Relaxed structures: W3MoS8

One point defect at a time was put into W3MoS8: S vacancy (site 1 of 4); Mo-on-W antisite (site 1 of 2); Cu interstitial. The perfect cell has 48 atoms. Its lattice was held, and the atoms relaxed.

A neutral S vacancy (site 1 of 4) in W3MoS8 (P-6m2), 48-atom cell, relaxed in PBE+D3(BJ) (VASP):
{"group": "P3m1", "cell": {"a": 6.305, "c": 24.235}, "sites": [["Mo", "1a", 0, 0, 0.5], ["Mo", "3d", 0, 0.5, 0.5], ["S", "1a", 0, 0, 0.3157], ["S", "1a", 0, 0, 0.6848], ["S", "1a", 0, 0, 0.8149], ["S", "1c", "2/3", "1/3", 0.0654], ["S", "1c", "2/3", "1/3", 0.4354], ["S", "1c", "2/3", "1/3", 0.5645], ["S", "1c", "2/3", "1/3", 0.9354], ["S", "3d", 0, 0.5, 0.6848], ["S", "3d", 0.006, 0.503, 0.3141], ["S", "3d", 0.1663, 0.3327, 0.0654], ["S", "3d", 0.1667, 0.3333, 0.5645], ["S", "3d", 0.1667, 0.3334, 0.4354], ["S", "3d", 0.1668, 0.3335, 0.9354], ["S", "3d", 0.5, 0, 0.8149], ["S", "3d", 0.5008, 0.0015, 0.1851], ["W", "1a", 0, 0, 0.0003], ["W", "1c", "2/3", "1/3", 0.2497], ["W", "1c", "2/3", "1/3", 0.7499], ["W", "3d", 0, 0.5, 0.0004], ["W", "3d", 0.1621, 0.3241, 0.2498], ["W", "3d", "1/6", 0.3333, 0.7499]]}

A neutral Mo-on-W antisite (site 1 of 2) in W3MoS8 (P-6m2), 48-atom cell, relaxed in PBE+D3(BJ) (VASP):
{"group": "P-6m2", "cell": {"a": 6.305, "c": 24.235}, "sites": [["Mo", "1a", 0, 0, 0], ["Mo", "1b", 0, 0, 0.5], ["Mo", "3k", 0, 0.5, 0.5], ["S", "2g", 0, 0, 0.1853], ["S", "2g", 0, 0, 0.3153], ["S", "2i", "2/3", "1/3", 0.0648], ["S", "2i", "2/3", "1/3", 0.4355], ["S", "6n", 0, 0.5, 0.1853], ["S", "6n", 0.1666, 0.3333, 0.0649], ["S", "6n", "1/6", "1/3", 0.4355], ["S", "6n", 0.5, 0, 0.3153], ["W", "2i", "2/3", "1/3", 0.2503], ["W", "3j", 0.001, 0.5005, 0], ["W", "6n", 0.1667, 0.3333, 0.2503]]}

A neutral Cu interstitial in W3MoS8 (P-6m2), 48-atom cell, spin-polarized, relaxed in PBE+D3(BJ) (VASP):
{"group": "P3m1", "cell": {"a": 6.305, "c": 24.235}, "sites": [["Cu", "1b", "1/3", "2/3", 0.1412], ["Mo", "1c", "2/3", "1/3", 0.5006], ["Mo", "3d", 0.1668, 0.3335, 0.5007], ["S", "1b", "1/3", "2/3", 0.0537], ["S", "1b", "1/3", "2/3", 0.4361], ["S", "1b", "1/3", "2/3", 0.5652], ["S", "1b", "1/3", "2/3", 0.9268], ["S", "1c", "2/3", "1/3", 0.1892], ["S", "1c", "2/3", "1/3", 0.3222], ["S", "1c", "2/3", "1/3", 0.6809], ["S", "1c", "2/3", "1/3", 0.8108], ["S", "3d", 0.1598, 0.3197, 0.1902], ["S", "3d", 0.1667, 0.3333, 0.8107], ["S", "3d", 0.1667, 0.3334, 0.6809], ["S", "3d", 0.1677, 0.3353, 0.3206], ["S", "3d", 0.3332, 0.1666, 0.0575], ["S", "3d", 0.3333, 0.1667, 0.4362], ["S", "3d", 0.3335, 0.1667, 0.5651], ["S", "3d", 0.3349, 0.1675, 0.9265], ["W", "1b", "1/3", "2/3", 0.2553], ["W", "1b", "1/3", "2/3", 0.7459], ["W", "1c", "2/3", "1/3", 0.9922], ["W", "3d", 0.1648, 0.3295, 0.9914], ["W", "3d", 0.3334, 0.1667, 0.7458], ["W", "3d", 0.3386, 0.1693, 0.2561]]}
